Relaxed structures: NiCuAl2

In NiCuAl2, a fraction x of the Al atoms was replaced by In. Every composition used one cell of 8 atoms with 4 of these sites, and the atoms and the lattice relaxed.

NiCuIn2 (P4/mmm), relaxed in PBE (VASP):
{"group": "P4/mmm", "cell": {"a": 3.221, "c": 6.365}, "sites": [["Cu", "1b", 0, 0, 0.5], ["In", "2h", 0.5, 0.5, 0.2411], ["Ni", "1a", 0, 0, 0]]}
